Relaxed structures: Fe2PBr

Hydrostatic pressure was applied to Fe2PBr. The atoms and the lattice relaxed at each pressure.

Fe2PBr (R-3m), spin-polarized, unstable to distortion according to a learned potential, relaxed in PBEsol (VASP):
{"group": "R-3m", "cell": {"a": 3.411, "c": 17.181}, "sites": [["Br", "3a", 0, 0, 0], ["Fe", "6c", 0, 0, 0.2201], ["P", "3b", 0, 0, 0.5]]}

Fe2PBr (R-3m), spin-polarized, unstable to distortion according to a learned potential, relaxed in revTPSS (VASP):
{"group": "R-3m", "cell": {"a": 3.43, "c": 17.218}, "sites": [["Br", "3a", 0, 0, 0], ["Fe", "6c", 0, 0, 0.22], ["P", "3b", 0, 0, 0.5]]}

Fe2PBr (R-3m), spin-polarized, unstable to distortion according to a learned potential, relaxed in PBE (CP2K):
{"group": "R-3m", "cell": {"a": 3.474, "c": 17.635}, "sites": [["Br", "3a", 0, 0, 0], ["Fe", "6c", 0, 0, 0.2191], ["P", "3b", 0, 0, 0.5]]}

Fe2PBr (R-3m), at 3 GPa, spin-polarized, relaxed in PBEsol (VASP):
{"group": "R-3m", "cell": {"a": 3.39, "c": 16.98}, "sites": [["Br", "3a", 0, 0, 0], ["Fe", "6c", 0, 0, 0.2207], ["P", "3b", 0, 0, 0.5]]}

Fe2PBr (R-3m), at 3 GPa, spin-polarized, relaxed in revTPSS (VASP):
{"group": "R-3m", "cell": {"a": 3.406, "c": 17.018}, "sites": [["Br", "3a", 0, 0, 0], ["Fe", "6c", 0, 0, 0.2207], ["P", "3b", 0, 0, 0.5]]}

Fe2PBr (R-3m), at 3 GPa, spin-polarized, relaxed in PBE (CP2K):
{"group": "R-3m", "cell": {"a": 3.442, "c": 17.408}, "sites": [["Br", "3a", 0, 0, 0], ["Fe", "6c", 0, 0, 0.22], ["P", "3b", 0, 0, 0.5]]}

Fe2PBr (R-3m), at 6 GPa, spin-polarized, relaxed in PBEsol (VASP):
{"group": "R-3m", "cell": {"a": 3.37, "c": 16.802}, "sites": [["Br", "3a", 0, 0, 0], ["Fe", "6c", 0, 0, 0.2213], ["P", "3b", 0, 0, 0.5]]}

Fe2PBr (R-3m), at 6 GPa, spin-polarized, relaxed in revTPSS (VASP):
{"group": "R-3m", "cell": {"a": 3.385, "c": 16.846}, "sites": [["Br", "3a", 0, 0, 0], ["Fe", "6c", 0, 0, 0.2213], ["P", "3b", 0, 0, 0.5]]}

Fe2PBr (R-3m), at 6 GPa, spin-polarized, relaxed in PBE (CP2K):
{"group": "R-3m", "cell": {"a": 3.418, "c": 17.209}, "sites": [["Br", "3a", 0, 0, 0], ["Fe", "6c", 0, 0, 0.2207], ["P", "3b", 0, 0, 0.5]]}

Fe2PBr (R-3m), at 9 GPa, spin-polarized, relaxed in PBEsol (VASP):
{"group": "R-3m", "cell": {"a": 3.353, "c": 16.644}, "sites": [["Br", "3a", 0, 0, 0], ["Fe", "6c", 0, 0, 0.2217], ["P", "3b", 0, 0, 0.5]]}

Fe2PBr (R-3m), at 9 GPa, spin-polarized, relaxed in revTPSS (VASP):
{"group": "R-3m", "cell": {"a": 3.367, "c": 16.692}, "sites": [["Br", "3a", 0, 0, 0], ["Fe", "6c", 0, 0, 0.2218], ["P", "3b", 0, 0, 0.5]]}
